Relaxed structures: Ba2PtAs2

Films of Ba2PtAs2 with (010) faces were cut to different thicknesses. Each has the bulk's composition, and bare surfaces. Indices refer to the conventional cell of the ordered crystal (C2/m). The in-plane lattice was held at the bulk's, and all atoms relaxed.

Ba2PtAs2 (C2/m), relaxed in PBEsol:
{"group": "C2/m", "cell": {"a": 12.007, "b": 4.252, "c": 11.565, "beta": 108.84}, "sites": [["As", "4i", 0.045, 0, 0.9131], ["As", "4i", 0.1538, 0.5, 0.6471], ["Ba", "4i", 0.0823, 0, 0.3987], ["Ba", "4i", 0.1951, 0.5, 0.1381], ["Pt", "4i", 0.0712, 0.5, 0.8162]]}

The (010) surface of Ba2PtAs2 (C2/m), 4.3 Å film, relaxed in r2SCAN:
20
Lattice="11.7117 0.0267 0 -3.9004 11.5303 0 0 0 15.126" pbc="T T F"
Ba 5.855 4.273 6.114
Ba 1.956 7.284 6.114
As -0.752 5.316 6.338
As 8.563 6.241 6.338
Ba 0.632 2.137 6.632
Ba 7.179 9.421 6.632
As 6.437 1.189 7.086
As 1.374 10.368 7.086
Pt 8.81 0.895 7.162
Pt -0.999 10.662 7.162
As 3.324 4.603 8.04
Pt 0.951 4.897 7.964
Pt 6.86 6.66 7.964
As 4.487 6.954 8.04
Ba 9.13 3.655 8.494
Ba -1.318 7.902 8.494
As 10.513 0.476 8.788
As -2.702 11.081 8.788
Ba 3.906 1.519 9.012
Ba 3.905 10.038 9.012

The (010) surface of Ba2PtAs2 (C2/m), 4.3 Å film, relaxed in PBEsol:
20
Lattice="11.5655 0 0 -3.8777 11.3635 0 0 0 15.126" pbc="T T F"
Ba 5.764 4.205 6.123
Ba 1.924 7.159 6.123
As -0.763 5.219 6.286
As 8.451 6.145 6.286
Ba 0.627 2.08 6.655
Ba 7.061 9.284 6.655
As 6.359 1.166 7.09
As 1.329 10.198 7.09
Pt 8.727 0.874 7.179
Pt -1.039 10.49 7.179
Pt 0.9 4.808 7.947
Pt 6.788 6.556 7.947
As 3.268 4.516 8.036
As 4.42 6.848 8.036
Ba 9 3.602 8.471
Ba -1.312 7.762 8.471
As 10.39 0.463 8.84
As -2.702 10.9 8.84
Ba 3.863 1.477 9.003
Ba 3.825 9.887 9.003

The (010) surface of Ba2PtAs2 (C2/m), 6.4 Å film, relaxed in r2SCAN:
30
Lattice="11.7117 0.0267 0 -3.9004 11.5303 0 0 0 17.2519" pbc="T T F"
As 6.616 1.067 6.032
As 1.195 10.49 6.032
Ba 5.709 4.534 6.521
Ba 2.102 7.023 6.521
Ba 0.802 2.177 6.554
As -0.81 5.325 6.592
As 8.621 6.232 6.592
Ba 7.009 9.38 6.554
Pt 8.89 0.629 6.79
Pt -1.078 10.928 6.79
As 10.51 0.613 8.626
Ba 4.412 1.18 8.626
Ba 9.022 3.48 8.626
As 2.879 4.029 8.626
Pt 0.628 5.09 8.626
Pt 7.184 6.467 8.626
As 4.933 7.528 8.626
Ba -1.211 8.077 8.626
Ba 3.399 10.377 8.626
As -2.699 10.944 8.626
Pt 8.89 0.629 10.462
Pt -1.078 10.928 10.462
Ba 0.802 2.177 10.698
Ba 5.709 4.534 10.731
As -0.81 5.325 10.66
As 8.621 6.232 10.66
Ba 2.102 7.023 10.731
Ba 7.009 9.38 10.698
As 6.616 1.067 11.22
As 1.195 10.49 11.22

The (010) surface of Ba2PtAs2 (C2/m), 6.4 Å film, relaxed in PBEsol:
30
Lattice="11.5655 0 0 -3.8777 11.3635 0 0 0 17.2519" pbc="T T F"
As 6.528 1.033 6.062
As 1.16 10.33 6.062
Ba 0.793 2.154 6.579
Ba 5.592 4.489 6.576
As -0.823 5.207 6.598
As 8.511 6.156 6.598
Ba 2.096 6.874 6.576
Ba 6.895 9.21 6.579
Pt 8.791 0.584 6.799
Pt -1.103 10.779 6.799
As 10.399 0.591 8.626
Ba 4.349 1.165 8.626
Ba 8.866 3.396 8.626
As 2.857 3.99 8.626
Pt 0.586 4.982 8.626
Pt 7.102 6.382 8.626
As 4.831 7.374 8.626
Ba -1.178 7.967 8.626
Ba 3.339 10.199 8.626
As -2.711 10.773 8.626
Pt 8.791 0.584 10.453
Pt -1.103 10.779 10.453
Ba 0.793 2.154 10.673
Ba 5.592 4.489 10.676
As -0.823 5.207 10.654
As 8.511 6.156 10.654
Ba 2.096 6.874 10.676
Ba 6.895 9.21 10.673
As 6.528 1.033 11.19
As 1.16 10.33 11.19

The (010) surface of Ba2PtAs2 (C2/m), 8.5 Å film, relaxed in r2SCAN:
40
Lattice="11.7117 0.0267 0 -3.9004 11.5303 0 0 0 19.3779" pbc="T T F"
As 6.588 1.101 6.25
As 1.223 10.456 6.25
Ba 5.676 4.55 6.411
Ba 2.135 7.007 6.411
Ba 0.741 2.119 6.497
As -0.816 5.314 6.54
As 8.627 6.243 6.54
Ba 7.07 9.438 6.497
Pt 8.882 0.633 6.92
Pt -1.071 10.924 6.92
As 2.821 4.014 8.096
As 4.99 7.543 8.096
Ba 8.932 3.457 8.562
Pt 0.57 5.009 8.577
Pt 7.241 6.548 8.577
Ba -1.121 8.1 8.562
As 10.545 0.601 8.706
As -2.734 10.956 8.706
Ba 4.361 1.101 8.833
Ba 3.45 10.456 8.833
Ba 5.4 4.691 10.545
Ba 2.411 6.866 10.545
As -0.784 5.191 10.672
As 8.595 6.366 10.672
Pt 9.191 0.783 10.801
Ba 0.829 2.335 10.816
Ba 6.982 9.222 10.816
Pt -1.38 10.774 10.801
As 6.94 1.778 11.282
As 0.871 9.779 11.282
Pt 0.879 5.159 12.458
Pt 6.932 6.398 12.458
As 10.578 0.478 12.838
As -2.766 11.079 12.838
Ba 9.021 3.673 12.881
Ba -1.209 7.884 12.881
Ba 4.085 1.242 12.966
Ba 3.726 10.315 12.966
As 3.173 4.691 13.128
As 4.638 6.866 13.128

The (010) surface of Ba2PtAs2 (C2/m), 8.5 Å film, relaxed in PBEsol:
40
Lattice="11.5655 0 0 -3.8777 11.3635 0 0 0 19.3779" pbc="T T F"
As 6.5 1.068 6.276
As 1.187 10.296 6.276
Ba 0.732 2.077 6.535
Ba 5.588 4.479 6.469
As -0.82 5.205 6.533
As 8.507 6.159 6.533
Ba 2.099 6.884 6.469
Ba 6.956 9.286 6.535
Pt 8.793 0.603 6.92
Pt -1.105 10.761 6.92
As 2.791 3.948 8.148
As 4.897 7.415 8.148
Ba 8.803 3.377 8.561
Pt 0.544 4.927 8.567
Pt 7.144 6.437 8.567
Ba -1.115 7.987 8.561
As 10.416 0.567 8.726
As -2.728 10.797 8.726
Ba 4.3 1.067 8.849
Ba 3.388 10.297 8.849
Ba 5.327 4.615 10.529
Ba 2.361 6.749 10.529
As -0.789 5.115 10.651
As 8.477 6.249 10.651
Pt 9.083 0.755 10.811
Ba 0.823 2.305 10.817
Ba 6.864 9.058 10.817
Pt -1.395 10.608 10.811
As 6.836 1.733 11.23
As 0.852 9.63 11.23
Pt 0.834 5.079 12.458
Pt 6.854 6.285 12.458
As 10.446 0.477 12.845
Ba 8.895 3.604 12.843
Ba -1.207 7.759 12.843
As -2.758 10.887 12.845
Ba 4.038 1.202 12.909
Ba 3.65 10.161 12.909
As 3.126 4.614 13.102
As 4.562 6.749 13.102
